Relaxed structures: ScPd7P2

One point defect at a time was put into ScPd7P2: P vacancy; Pd vacancy (4-fold site); P-on-Pd antisite (11-fold site). The perfect cell has 30 atoms. Its lattice was held, and the atoms relaxed.

ScPd7P2 (I4/mmm), relaxed in r2SCAN:
{"group": "I4/mmm", "cell": {"a": 3.973, "c": 19.48}, "sites": [["P", "4e", 0, 0, 0.3271], ["Pd", "2b", 0, 0, 0.5], ["Pd", "4d", 0, 0.5, 0.25], ["Pd", "8g", 0, 0.5, 0.1048], ["Sc", "2a", 0, 0, 0]]}

ScPd7P2 (I4/mmm), relaxed in PBEsol:
{"group": "I4/mmm", "cell": {"a": 3.944, "c": 19.331}, "sites": [["P", "4e", 0, 0, 0.3268], ["Pd", "2b", 0, 0, 0.5], ["Pd", "4d", 0, 0.5, 0.25], ["Pd", "8g", 0, 0.5, 0.1047], ["Sc", "2a", 0, 0, 0]]}

ScPd7P2 (I4/mmm), relaxed in r2SCAN+rVV10:
{"group": "I4/mmm", "cell": {"a": 3.958, "c": 19.405}, "sites": [["P", "4e", 0, 0, 0.327], ["Pd", "2b", 0, 0, 0.5], ["Pd", "4d", 0, 0.5, 0.25], ["Pd", "8g", 0, 0.5, 0.1046], ["Sc", "2a", 0, 0, 0]]}

A neutral P vacancy in ScPd7P2 (I4/mmm), 30-atom cell, relaxed in r2SCAN:
{"group": "Fmm2", "cell": {"a": 5.619, "b": 16.857, "c": 19.48}, "sites": [["P", "4a", 0, 0, 0.6756], ["P", "8c", 0, 0.1617, 0.8296], ["P", "8c", 0, 0.1641, 0.1746], ["Pd", "4a", 0, 0, 0.498], ["Pd", "8b", 0.25, 0.25, 0.1068], ["Pd", "8b", 0.25, 0.25, 0.2519], ["Pd", "8b", 0.25, 0.25, 0.3948], ["Pd", "8c", 0, 0.168, 0.0005], ["Pd", "16e", 0.2457, 0.082, 0.3947], ["Pd", "16e", 0.2483, 0.084, 0.749], ["Pd", "16e", 0.2499, 0.083, 0.6042], ["Sc", "4a", 0, 0, 0.9954], ["Sc", "8c", 0, 0.1653, 0.4982]]}

A neutral P vacancy in ScPd7P2 (I4/mmm), 30-atom cell, relaxed in PBEsol:
{"group": "Fmm2", "cell": {"a": 5.577, "b": 16.732, "c": 19.331}, "sites": [["P", "4a", 0, 0, 0.6759], ["P", "8c", 0, 0.1617, 0.8291], ["P", "8c", 0, 0.1643, 0.1748], ["Pd", "4a", 0, 0, 0.4981], ["Pd", "8b", 0.25, 0.25, 0.1065], ["Pd", "8b", 0.25, 0.25, 0.2517], ["Pd", "8b", 0.25, 0.25, 0.3947], ["Pd", "8c", 0, 0.1678, 0.0002], ["Pd", "16e", 0.2456, 0.082, 0.3946], ["Pd", "16e", 0.2493, 0.0836, 0.7494], ["Pd", "16e", 0.2498, 0.083, 0.6043], ["Sc", "4a", 0, 0, 0.9955], ["Sc", "8c", 0, 0.1654, 0.4982]]}

A neutral Pd vacancy (4-fold site) in ScPd7P2 (I4/mmm), 30-atom cell, relaxed in r2SCAN:
{"group": "F222", "cell": {"a": 5.619, "b": 16.857, "c": 19.48}, "sites": [["P", "8h", 0.25, 0.25, 0.0759], ["P", "16k", 0.2491, 0.0827, 0.9236], ["Pd", "4a", 0, 0, 0], ["Pd", "4c", 0.25, 0.25, 0.25], ["Pd", "8f", 0, 0.1646, 0.5], ["Pd", "8f", 0, 0.1659, 0], ["Pd", "8g", 0, 0, 0.145], ["Pd", "8g", 0, 0, 0.3564], ["Pd", "8i", 0.25, 0.0834, 0.75], ["Pd", "16k", 0.0011, 0.1666, 0.8552], ["Pd", "16k", 0.0013, 0.1666, 0.3553], ["Sc", "4d", 0.25, 0.25, 0.75], ["Sc", "8i", 0.25, 0.0832, 0.25]]}

A neutral Pd vacancy (4-fold site) in ScPd7P2 (I4/mmm), 30-atom cell, relaxed in PBEsol:
{"group": "F222", "cell": {"a": 5.577, "b": 16.732, "c": 19.331}, "sites": [["P", "8h", 0.25, 0.25, 0.076], ["P", "16k", 0.2491, 0.0822, 0.5757], ["Pd", "4a", 0, 0, 0], ["Pd", "4c", 0.25, 0.25, 0.25], ["Pd", "8f", 0, 0.1653, 0.5], ["Pd", "8f", 0, 0.1658, 0], ["Pd", "8g", 0, 0, 0.1449], ["Pd", "8g", 0, 0, 0.356], ["Pd", "8i", 0.25, 0.0835, 0.75], ["Pd", "16k", 0.0014, 0.1665, 0.3553], ["Pd", "16k", 0.0017, 0.1665, 0.8552], ["Sc", "4d", 0.25, 0.25, 0.75], ["Sc", "8i", 0.25, 0.0832, 0.25]]}

A neutral P-on-Pd antisite (11-fold site) in ScPd7P2 (I4/mmm), 30-atom cell, relaxed in r2SCAN:
30
Lattice="3.9732 3.9732 0 7.9463 -3.9732 0 1.9866 1.9866 -9.7399" pbc="T T T"
Pd 7.946 0 -9.728
Sc 9.933 1.987 -9.716
Pd 7.876 3.94 -9.716
Pd 4.044 4.007 -9.716
P 5.96 3.973 -8.026
Pd 5.936 -0.071 -7.676
Pd 9.956 0.071 -7.676
Pd 3.973 1.987 -7.72
Pd 7.853 1.987 -7.699
Pd 12.013 1.986 -7.699
P 7.946 0 -6.362
P 3.959 0.004 -6.321
P 3.988 3.969 -6.321
Pd 7.942 -2.001 -4.88
Pd 5.981 0.01 -4.853
Pd 9.912 -0.01 -4.853
Pd 3.973 1.987 -4.892
Pd 7.95 2.001 -4.88
Pd 5.96 3.973 -4.729
P 2.004 1.984 -3.38
P 5.942 1.989 -3.38
P 9.933 1.987 -3.395
Pd 7.964 -1.953 -2.045
Pd 1.987 0 -1.964
Pd 5.944 -0.02 -2.029
Pd 9.949 0.02 -2.029
Pd 3.973 1.987 -2.044
Pd 7.929 1.953 -2.045
Sc 7.97 -3.848 -0.034
Sc 3.949 -0.125 -0.034

A neutral P-on-Pd antisite (11-fold site) in ScPd7P2 (I4/mmm), 30-atom cell, relaxed in PBEsol:
30
Lattice="3.9437 3.9437 0 7.8875 -3.9437 0 1.9719 1.9719 -9.6654" pbc="T T T"
Pd 7.887 0 -9.652
Sc 9.859 1.972 -9.642
Pd 7.815 3.912 -9.64
Pd 4.016 3.975 -9.64
P 5.916 3.944 -7.947
Pd 3.944 1.972 -7.663
Pd 5.888 -0.065 -7.617
Pd 9.887 0.065 -7.617
Pd 7.797 1.974 -7.643
Pd 11.922 1.97 -7.643
P 3.913 0.003 -6.271
P 7.887 0 -6.314
P 3.975 3.941 -6.271
Pd 3.944 1.972 -4.852
Pd 7.889 -1.975 -4.843
Pd 5.926 0.005 -4.819
Pd 9.849 -0.005 -4.819
Pd 7.886 1.975 -4.843
Pd 5.916 3.944 -4.7
P 1.988 1.973 -3.356
P 5.9 1.97 -3.356
P 9.859 1.972 -3.373
Pd 7.902 -1.942 -2.028
Pd 1.972 0 -1.952
Pd 5.902 -0.017 -2.013
Pd 9.873 0.017 -2.013
Pd 7.873 1.942 -2.028
Pd 3.944 1.972 -2.024
Sc 7.91 -3.825 -0.034
Sc 3.921 -0.119 -0.034

A neutral P-on-Pd antisite (11-fold site) in ScPd7P2 (I4/mmm), 30-atom cell, relaxed in r2SCAN+rVV10:
30
Lattice="3.9582 3.9582 0 7.9164 -3.9582 0 1.9791 1.9791 -9.7026" pbc="T T T"
Pd 7.916 0 -9.691
Sc 9.896 1.979 -9.68
Pd 7.851 3.924 -9.68
Pd 4.024 3.993 -9.68
P 5.937 3.958 -7.969
Pd 3.958 1.979 -7.699
Pd 7.826 1.974 -7.675
Pd 11.965 1.984 -7.675
Pd 5.909 -0.07 -7.648
Pd 9.924 0.07 -7.648
P 3.917 0.003 -6.306
P 7.916 0 -6.336
P 3.999 3.955 -6.306
Pd 7.917 -1.986 -4.864
Pd 3.958 1.979 -4.876
Pd 7.916 1.986 -4.864
Pd 5.949 0.006 -4.838
Pd 9.884 -0.006 -4.838
Pd 5.937 3.958 -4.697
P 1.997 1.982 -3.367
P 5.919 1.977 -3.367
P 9.896 1.979 -3.386
Pd 7.932 -1.947 -2.036
Pd 5.922 -0.019 -2.02
Pd 9.911 0.019 -2.02
Pd 7.901 1.947 -2.036
Pd 3.958 1.979 -2.031
Pd 1.979 0 -1.949
Sc 7.939 -3.84 -0.032
Sc 3.936 -0.118 -0.032
